Relaxed structures: PtF3

In PtF3, every F atom was replaced by Br or I. Each began in the structure of PtF3, and the atoms and the lattice relaxed within its symmetry.

PtF3 (P321), relaxed in r2SCAN (VASP):
{"group": "P321", "cell": {"a": 5.531, "c": 7.279}, "sites": [["F", "3f", 0, 0.5897, 0.5], ["F", "6g", 0.1076, 0.3333, 0.1773], ["Pt", "1a", 0, 0, 0], ["Pt", "2d", "1/3", "2/3", 0.3389]]}

PtF3 (P321), relaxed in mBEEF (VASP):
{"group": "P321", "cell": {"a": 5.568, "c": 7.19}, "sites": [["F", "3f", 0, 0.5795, 0.5], ["F", "6g", 0.1154, 0.3343, 0.1759], ["Pt", "1a", 0, 0, 0], ["Pt", "2d", "1/3", "2/3", 0.3379]]}

PtBr3 (P321), unstable to distortion according to a learned potential, relaxed in r2SCAN (VASP):
{"group": "P321", "cell": {"a": 6.465, "c": 9.126}, "sites": [["Br", "3f", 0, 0.6576, 0.5], ["Br", "6g", 0.044, 0.3342, 0.1815], ["Pt", "1a", 0, 0, 0], ["Pt", "2d", "1/3", "2/3", 0.3439]]}

PtBr3 (P321), unstable to distortion according to a learned potential, relaxed in PBEsol (Quantum ESPRESSO):
{"group": "P321", "cell": {"a": 6.361, "c": 9.045}, "sites": [["Br", "3f", 0, 0.6649, 0.5], ["Br", "6g", 0.0385, 0.3327, 0.1816], ["Pt", "1a", 0, 0, 0], ["Pt", "2d", "1/3", "2/3", 0.3451]]}

PtBr3 (P321), unstable to distortion according to a learned potential, relaxed in mBEEF (VASP):
{"group": "P321", "cell": {"a": 6.597, "c": 9.004}, "sites": [["Br", "3f", 0, 0.64, 0.5], ["Br", "6g", 0.06, 0.3338, 0.1805], ["Pt", "1a", 0, 0, 0], ["Pt", "2d", "1/3", "2/3", 0.3424]]}

PtBr3 (P321), unstable to distortion according to a learned potential, relaxed in LDA (SIESTA):
{"group": "P321", "cell": {"a": 5.968, "c": 9.081}, "sites": [["Br", "3f", 0, 0.6909, 0.5], ["Br", "6g", 0.0121, 0.3464, 0.8209], ["Pt", "1a", 0, 0, 0], ["Pt", "2d", "1/3", "2/3", 0.3408]]}

PtI3 (P321), unstable to distortion according to a learned potential, relaxed in r2SCAN (VASP) (doubtful):
{"group": "P321", "cell": {"a": 7.027, "c": 9.796}, "sites": [["I", "3f", 0, 0.6503, 0.5], ["I", "6g", 0.0481, 0.3323, 0.1809], ["Pt", "1a", 0, 0, 0], ["Pt", "2d", "1/3", "2/3", 0.3437]]}

PtI3 (P321), unstable to distortion according to a learned potential, relaxed in mBEEF (VASP):
{"group": "P321", "cell": {"a": 7.189, "c": 9.565}, "sites": [["I", "3f", 0, 0.6289, 0.5], ["I", "6g", 0.0677, 0.331, 0.1799], ["Pt", "1a", 0, 0, 0], ["Pt", "2d", "1/3", "2/3", 0.3428]]}

PtI3 (P321), unstable to distortion according to a learned potential, relaxed in LDA (SIESTA) (doubtful: it relaxed to a cell whose proportions differ from the given one's by over 8%):
{"group": "P321", "cell": {"a": 6.445, "c": 9.866}, "sites": [["I", "3f", 0, 0.6843, 0.5], ["I", "6g", 0.0077, 0.3405, 0.8225], ["Pt", "1a", 0, 0, 0], ["Pt", "2d", "1/3", "2/3", 0.3407]]}
